Tetragonal Sr2IrNiO6 from first principles

The starting structure is Materials Project mp-1078518.

Method
VASP relaxed the atoms and the lattice in PBE+U, with PBE PAW potentials (O, Ni_pv, Sr_sv, Ir), a 520 eV cutoff, Gaussian smearing of 0.05 eV, U = 6.2 eV on Ni d and 4×4×3 k-points along the computed cell's own vectors. r2SCAN was run once at that geometry, with no U, from the same starting spins. The spins are collinear and spin–orbit coupling is left out, so no moment has an orbital part. An atom's moment is the part within a sphere round it, so the atoms' moments needn't add up to the cell's. In a test, such moments on V to Ni lay typically 0.2 to 0.4 μB from measured ordered moments. In a test, a search of spin orders like the one below ended with antiparallel spins for three in four known antiferromagnets, and with parallel ones for seven in eight ferromagnets.

Computing times, on virtual CPUs of a shared server
Method | k-points | Work | Runs | Total CPU time
PBE+U (VASP) | 4×4×3 | 1 cell of 20 atoms, relaxed | 16 | 3.2 h
r2SCAN (VASP) | 4×4×3 | 1 cell of 20 atoms, fixed geometry | 1 | 34 min
A total includes any relaxation, mostly from another method's geometry, and further runs for band edges, spin states, other properties or references, whose cells and meshes can differ.

In a metal, r2SCAN tends to overstate moments. The PBE+U formation energy is against the pure elements, each relaxed by the same method but with no U on Ni. It includes the fitted corrections of Wang et al. (2021) that the Materials Project uses: −0.687 eV for each O and −2.541 eV for each Ni. In a test on known compounds, such values lay typically 0.05 eV per atom from measured enthalpies, and over 0.18 in one case of ten. It doesn't show whether the crystal is stable against other compounds.

Structure
The crystal is tetragonal (I4/m). Its 20-atom cell in JSON:
{"lattice_angstrom": [[0.0, 5.5866, 0.0], [-5.5866, 0.0, 0.0], [0.0, 0.0, 8.0749]], "species": ["O", "O", "O", "O", "O", "O", "O", "O", "O", "O", "O", "O", "Ni", "Ni", "Sr", "Sr", "Sr", "Sr", "Ir", "Ir"], "fractional": [[0.0, 0.0, 0.258], [0.0, 0.0, 0.742], [0.2137, 0.6996, 0.0], [0.2863, 0.8004, 0.5], [0.8004, 0.7137, 0.5], [0.6996, 0.7863, 0.0], [0.5, 0.5, 0.758], [0.5, 0.5, 0.242], [0.7137, 0.1996, 0.5], [0.7863, 0.3004, 0.0], [0.3004, 0.2137, 0.0], [0.1996, 0.2863, 0.5], [0.0, 0.0, 0.0], [0.5, 0.5, 0.5], [0.0, 0.5, 0.25], [0.5, 0.0, 0.25], [0.5, 0.0, 0.75], [0.0, 0.5, 0.75], [0.0, 0.0, 0.5], [0.5, 0.5, 0.0]]}

Spin moments in μB, in the same order of atoms:
PBE+U: −0.12 −0.12 0.18 −0.18 −0.18 0.18 0.12 0.12 −0.18 0.18 0.18 −0.18 1.81 −1.81 0.00 0.00 0.00 0.00 −1.42 1.42
r2SCAN: 0.12 0.12 −0.22 0.22 0.22 −0.22 −0.12 −0.12 0.22 −0.22 −0.22 0.22 −1.72 1.72 0.00 0.00 0.00 0.00 1.55 −1.55

Results
Net spin moment of the 20-atom cell: PBE+U gives 0.00 μB, r2SCAN gives 0.01 μB
Formation energy: PBE+U gives −2.098 eV/atom
Volume: PBE+U gives 12.60 Å³ per atom

In PBE+U the state given has antiparallel spins that cancel, and no gap or one of under 0.1 eV. Its spins started with sizes of 1 μB on Ni and 1 μB on Ir. The cell was doubled to hold this order. The crystal was first relaxed from a start with parallel spins, and two other patterns of signs were then tried at that geometry. The lower lay 20 meV per atom of Ir or Ni below the first state, so it was relaxed in its turn and is the one given. The first had parallel spins, with a net moment of 9.90 μB for this cell. An order that wasn't tried may lie lower. The relaxation kept the symmetry of the atoms and their starting spins. Any distortions of under 0.02 Å were then averaged out.